Relaxed structures: MoSi2

The outermost plane of Mo on both faces of a (100) film of MoSi2 was replaced by V, Nb or W. The film has 15 atoms in its cell. They relaxed, at the in-plane lattice that an earlier step gave it.

A (100) film of MoSi2, about 8 Å thick, relaxed in PBEsol (VASP):
15
Lattice="7.8241 0 0 0 3.1918 0 0 0 19.3838" pbc="T T F"
Si 1.367 1.596 6.568
Mo 3.912 1.596 6.622
Si 6.457 1.596 6.568
Mo 0 0 8.118
Si 2.622 0 8.073
Si 5.202 0 8.073
Si 1.314 1.596 9.692
Mo 3.912 1.596 9.692
Si 6.51 1.596 9.692
Mo 0 0 11.265
Si 2.622 0 11.311
Si 5.202 0 11.311
Si 1.367 1.596 12.815
Mo 3.912 1.596 12.762
Si 6.457 1.596 12.815

A (100) film of MoSi2, about 8 Å thick, with V for the outermost Mo, spin-polarized, relaxed in PBEsol (VASP):
15
Lattice="7.8241 0 0 0 3.1918 0 0 0 19.2469" pbc="T T F"
Si 1.362 1.596 6.503
Si 6.462 1.596 6.503
V 3.912 1.596 6.564
Mo 0 0 8.038
Si 2.625 0 7.994
Si 5.199 0 7.994
Si 1.31 1.596 9.623
Mo 3.912 1.596 9.623
Si 6.514 1.596 9.623
Mo 0 0 11.209
Si 2.625 0 11.253
Si 5.199 0 11.253
Si 1.362 1.596 12.744
V 3.912 1.596 12.682
Si 6.462 1.596 12.744

A (100) film of MoSi2, about 8 Å thick, with Nb for the outermost Mo, spin-polarized, relaxed in PBEsol (VASP):
15
Lattice="7.8241 0 0 0 3.1918 0 0 0 19.2469" pbc="T T F"
Nb 3.912 1.596 6.405
Si 1.284 1.596 6.465
Si 6.541 1.596 6.465
Si 2.59 0 8.006
Si 5.234 0 8.006
Mo 0 0 8.072
Si 1.318 1.596 9.623
Mo 3.912 1.596 9.623
Si 6.506 1.596 9.623
Mo 0 0 11.175
Si 2.59 0 11.241
Si 5.234 0 11.241
Si 1.284 1.596 12.782
Nb 3.912 1.596 12.842
Si 6.541 1.596 12.782

A (100) film of MoSi2, about 8 Å thick, with W for the outermost Mo, relaxed in PBEsol (VASP):
15
Lattice="7.8241 0 0 0 3.1918 0 0 0 19.2469" pbc="T T F"
Si 1.369 1.596 6.48
Si 6.455 1.596 6.48
W 3.912 1.596 6.56
Mo 0 0 8.043
Si 2.607 0 8.011
Si 5.217 0 8.011
Si 1.307 1.596 9.623
Mo 3.912 1.596 9.623
Si 6.517 1.596 9.623
Mo 0 0 11.204
Si 2.607 0 11.235
Si 5.217 0 11.235
W 3.912 1.596 12.687
Si 1.369 1.596 12.767
Si 6.455 1.596 12.767
